Computed properties of MnBi2Se2Te2 (R3m)

The starting structure is that of MnBi2Te4 (R-3m), with 1/2 of the Te replaced by Se in one ordered arrangement.

How was it computed?
The geometry is from PBE+D3(BJ) (VASP, 500 eV cutoff) under symmetry constraints. Values from the machine-learned potential MACE-MPA-0+D3(BJ) follow a separate relaxation.

Computing times, on virtual CPUs of a shared server
Method | k-points | One run
PBE+D3(BJ) (VASP) | 6×6×6 | 2.6 min on 6 CPUs
MACE-MPA-0+D3(BJ) | n/a | under 1 s on 1 CPU
One run is the wall time to compute the 7-atom cell from scratch, at fixed geometry with those k-points, plus any analysis of its bands, orbitals and charges, which differs between methods.

Spin-orbit coupling is left out of the properties listed below, though the crystal holds Bi and Te. The formation energy's elemental references include antiferromagnetic fcc Mn. The spins were started parallel, and another order may lie lower.

Where are the atoms?
Trigonal, R3m (No. 160, hexagonal axes), with a = 4.162 Å, c = 38.974 Å
Mn 3a (0, 0, 0.0039)
Se 3a (0, 0, 0.8674), 3a (0, 0, 0.7028)
Te 3a (0, 0, 0.1345), 3a (0, 0, 0.2958)
Bi 3a (0, 0, 0.4214), 3a (0, 0, 0.5742)

Mn has 3 Se at 2.71 and 3 Te at 2.89 Å; Bi has 3 Se at 2.87 to 3.14 and 3 Te at 3.01 to 3.22 Å.

What does the calculation predict?
Property | PBE+D3(BJ) | MACE-MPA-0+D3(BJ)
Band gap (eV) | 0.53 | n/a
Formation energy (eV/atom) | −0.304 | −0.341
Spin moment per atom (μB) | 0.71 | n/a
Volume per atom (Å³) | 27.84 | 28.15
Bulk modulus (GPa) | n/a | 41
Harmonic-mean hole mass (m_e) | 0.13 | n/a

In PBE+D3(BJ) the valence edge is mainly Se p and Te p.

What is known of its stability?
At 0 K, MACE-MPA-0+D3(BJ) finds no imaginary vibration in a supercell of 28 atoms.